Orthorhombic CaY2Au2CuIn3 from first principles

The starting structure is a calculated one from the Open Quantum Materials Database.

The geometry is from r2SCAN (our DFT code, 500 eV cutoff) under symmetry constraints. Single-point runs followed with the hybrid HISS (our DFT code). Values from PBEsol (our DFT code) and the machine-learned potential PET-OMat-S follow a separate relaxation.

Computing times, on virtual CPUs of a shared AMD EPYC server
Method | k-points | One run
r2SCAN (our DFT code) | 8×5×5 | 1.8 min on 1 CPU
r2SCAN (VASP) | 8×5×5 | not given
PBEsol (our DFT code) | 8×5×5 | 78 s on 1 CPU
r2SCAN+SOC (our DFT code) | 8×5×5 | 2.1 min on 2 CPUs
HSE06 (our DFT code) | 8×5×5 | 86 s on 8 CPUs
HISS (our DFT code) | 8×5×5 | 68 s on 8 CPUs
PET-OMat-S | n/a | under 1 s on 1 CPU
One run is the wall time to compute the 9-atom cell from scratch, at fixed geometry with those k-points, plus any analysis of its bands, orbitals and charges, which differs between methods.

HISS tends to make a metal's bands too wide and its moments too large, so a GGA is often nearer to measurement. HISS is a doubly range-separated hybrid on PBE, with exact exchange only at middle range. The density of states is a broadened average over interpolated bands, and can be 20% or more from the value at the Fermi level itself.

The crystal is orthorhombic (Amm2). Its primitive cell in JSON:
{"lattice_angstrom": [[3.7502, 0.0, 0.0], [0.0, 6.7813, 3.9272], [0.0, -6.7813, 3.9272]], "species": ["Ca", "Cu", "Y", "Y", "In", "In", "In", "Au", "Au"], "fractional": [[0.0, 0.003, 0.003], [0.0, 0.5923, 0.5923], [0.0, 0.5975, 0.1915], [0.0, 0.1915, 0.5975], [0.5, 0.344, 0.344], [0.5, 0.8484, 0.6], [0.5, 0.6, 0.8484], [0.5, 0.2689, 0.9296], [0.5, 0.9296, 0.2689]]}

At 0 K, PBEsol finds no imaginary vibration at the zone centre.

Property | r2SCAN | PBEsol | PET-OMat-S | HISS
Formation energy (eV/atom) | −0.739 | −0.681 | −0.648 | n/a
Volume per atom (Å³) | 22.19 | 21.57 | 22.68 | n/a
Bulk modulus (GPa) | n/a | 82 | 69 | n/a
Density of states at E_F (states/eV per atom) | 0.38 | 0.40 | n/a | 0.31
Highest phonon at Γ (cm⁻¹) | n/a | 198 | 188 | n/a

It has no band gap in r2SCAN. It has none in HSE06 or HISS either.